Relaxed structures: In3GaTeSe3

A uniaxial stress strained In3GaTeSe3 along [001]. Positive strain is tensile. Indices refer to the conventional cell of the ordered crystal (Cm). The atoms and the rest of the lattice relaxed, so that the only stress is the imposed one.

In3GaTeSe3 (Cm), -1% uniaxial strain along [001], relaxed in PBE+D3(BJ) (GPAW):
{"group": "Cm", "cell": {"a": 16.921, "b": 4.039, "c": 6.923, "beta": 98.19}, "sites": [["Ga", "2a", 0.1672, 0, 0.0531], ["In", "2a", 0.0094, 0, 0.9995], ["In", "2a", 0.1619, 0.5, 0.5593], ["In", "2a", 0.4977, 0, 0.4984], ["Se", "2a", 0.2336, 0.5, 0.925], ["Se", "2a", 0.4254, 0.5, 0.2976], ["Se", "2a", 0.4271, 0, 0.8159], ["Te", "2a", 0.2507, 0, 0.4088]]}

In3GaTeSe3 (Cm), +1% uniaxial strain along [001], relaxed in PBE+D3(BJ) (GPAW):
{"group": "Cm", "cell": {"a": 16.837, "b": 4.018, "c": 7.062, "beta": 98.74}, "sites": [["Ga", "2a", 0.3326, 0.5, 0.9453], ["In", "2a", 0.0026, 0.5, 0.5009], ["In", "2a", 0.3371, 0, 0.4361], ["In", "2a", 0.4915, 0.5, 0.0011], ["Se", "2a", 0.0734, 0.5, 0.1888], ["Se", "2a", 0.0741, 0, 0.7056], ["Se", "2a", 0.2658, 0, 0.0732], ["Te", "2a", 0.2496, 0.5, 0.5913]]}

In3GaTeSe3 (Cm), +2% uniaxial strain along [001], relaxed in PBE+D3(BJ) (GPAW):
{"group": "Cm", "cell": {"a": 16.788, "b": 4.009, "c": 7.132, "beta": 98.99}, "sites": [["Ga", "2a", 0.3325, 0.5, 0.9446], ["In", "2a", 0.0028, 0.5, 0.5007], ["In", "2a", 0.3366, 0, 0.434], ["In", "2a", 0.492, 0.5, 0.0014], ["Se", "2a", 0.0737, 0.5, 0.1909], ["Se", "2a", 0.0739, 0, 0.707], ["Se", "2a", 0.2656, 0, 0.0724], ["Te", "2a", 0.2498, 0.5, 0.5913]]}

In3GaTeSe3 (Cm), +2% uniaxial strain along [001], other dimensions held, relaxed in PBE+D3(BJ) (GPAW):
{"group": "Cm", "cell": {"a": 16.889, "b": 4.028, "c": 7.132, "beta": 98.64}, "sites": [["Ga", "2a", 0.1669, 0, 0.0547], ["In", "2a", 0.0082, 0, 0.9992], ["In", "2a", 0.1631, 0.5, 0.5647], ["In", "2a", 0.4978, 0, 0.4996], ["Se", "2a", 0.2331, 0.5, 0.9262], ["Se", "2a", 0.427, 0.5, 0.2955], ["Se", "2a", 0.4275, 0, 0.8109], ["Te", "2a", 0.2494, 0, 0.407]]}
